Hexagonal Ti2VRuN4 from first principles

This crystal was modelled from Ti2MoRuN4 (P-6m2; itself made from MoN by substitution) by replacing Mo by Zr, then replacing Zr by V.

The geometry is from r2SCAN (our DFT code, 500 eV cutoff) under symmetry constraints. Single-point runs followed with RPA@r2SCAN (VASP). Values from the hybrid HSE06 (our DFT code) and PBEsol (our DFT code) follow a separate relaxation.

Computing times, on virtual CPUs of a shared AMD EPYC server
Method | k-points | One run
r2SCAN (our DFT code) | 14×14×3 | 33 s on 1 CPU
r2SCAN (GPAW) | 14×14×3 | not given
PBEsol (our DFT code) | 14×14×3 | 19 s on 1 CPU
r2SCAN+D3(BJ)-ATM (our DFT code) | 14×14×3 | 21 s on 1 CPU
MS-PBEl (VASP) | 14×14×3 | not given
HSE03 (our DFT code) | 11×11×3 | 31 s on 4 CPUs
HSE06 (our DFT code) | 11×11×3 | 38 s on 4 CPUs
RPA@r2SCAN (VASP) | n/a | not given
One run is the wall time to compute the 8-atom cell from scratch, at fixed geometry with those k-points, plus any analysis of its bands, orbitals and charges, which differs between methods. The RPA's time for a cell covers about twenty starts of its program, on the primitive cell and several k-meshes, which count as one run.

A machine-learned potential finds that this structure, once disturbed, distorts and gains at least 104 meV per atom. The RPA's numerical error is about 5 meV per atom in a crystal with a clear gap and 15 in one without, or at times three times that, so it doesn't resolve smaller differences. HSE06 tends to make a metal's bands too wide and its moments too large, so a GGA is often nearer to measurement. The density of states is a broadened average over interpolated bands, and can be 20% or more from the value at the Fermi level itself.

Formation energy (eV/atom): r2SCAN gives −0.964, HSE06 gives −0.833, PBEsol gives −0.987, RPA@r2SCAN gives −0.804
Volume per atom (Å³): r2SCAN gives 9.46, HSE06 gives 9.26, PBEsol gives 9.24
Density of states at E_F (states/eV per atom): r2SCAN gives 0.31, HSE06 gives 0.22, PBEsol gives 0.32
Highest phonon at Γ (cm⁻¹): HSE06 gives 705

It has no band gap in r2SCAN. It has none in HSE03 or HSE06 either.

At 0 K, PBEsol finds it unstable, with imaginary vibration at the zone centre (down to 132i cm⁻¹).

The crystal is hexagonal (P-6m2). Its primitive cell in extended XYZ format, in Å:
8
Lattice="2.8518 0 0 -1.4259 2.4697 0 0 0 10.7505" pbc="T T T"
N 0 1.646 1.273
N 1.426 0.823 3.84
N 1.426 0.823 6.911
N 0 1.646 9.478
Ti 0 0 2.656
Ti 0 0 8.094
V 0 0 0
Ru 0 0 5.375